CdPbSe2 (P-4m2)

This crystal was modelled from CdZnSe2 (P-4m2; itself made from ZnSe by substitution) by replacing Zn by Pb.

How was it computed?
We optimised the atoms and lattice with plane-wave PBEsol in VASP, keeping the symmetry. We then ran the hybrid HSE06@PBE (GPAW) and LAK (VASP) on the result. For comparison we relaxed it with the machine-learned potential MACE-MPA-0.

Computing times, on virtual CPUs of a shared server
Method | k-points | One run
PBEsol (VASP) | 10×10×7 | not given
LAK (VASP) | 10×10×7 | not given
HSE06@PBE (GPAW) | 6×6×4 | 5.5 min on 2 CPUs
MACE-MPA-0 | n/a | 1 s on 1 CPU
One run is the wall time to compute the 4-atom cell from scratch, at fixed geometry with those k-points, plus any analysis of its bands, orbitals and charges, which differs between methods.

A machine-learned potential finds that this structure, once disturbed, distorts and gains at least 51 meV per atom. Spin-orbit coupling is left out of the properties listed below, though the crystal holds Pb.

Where are the atoms?
Tetragonal, P-4m2 (No. 115), with a = 4.491 Å, c = 6.605 Å
Pb 1a (0, 0, 0)
Se 2g (0, 1/2, 0.284)
Cd 1c (1/2, 1/2, 1/2)

Cd has 4 Se at 2.66 Å; Pb has 4 Se at 2.92 Å.

What does the calculation predict?
Property | Method and value
Band gap (eV) | PBEsol gives 0.66, HSE06@PBE gives 1.27, LAK gives 1.23
Formation energy (eV/atom) | PBEsol gives −0.379, MACE-MPA-0 gives −0.485
Volume per atom (Å³) | PBEsol gives 33.31, MACE-MPA-0 gives 35.47
Harmonic-mean electron mass (m_e) | LAK gives 0.323
Harmonic-mean hole mass (m_e) | LAK gives 0.67
Highest TO phonon at Γ (cm⁻¹) | PBEsol gives 161, MACE-MPA-0 gives 142

In PBEsol the gap is indirect; the valence edge is mainly Se p; the conduction edge is mainly Cd s and Pb p.

What is known of its stability?
At 0 K, PBEsol finds it unstable against strain.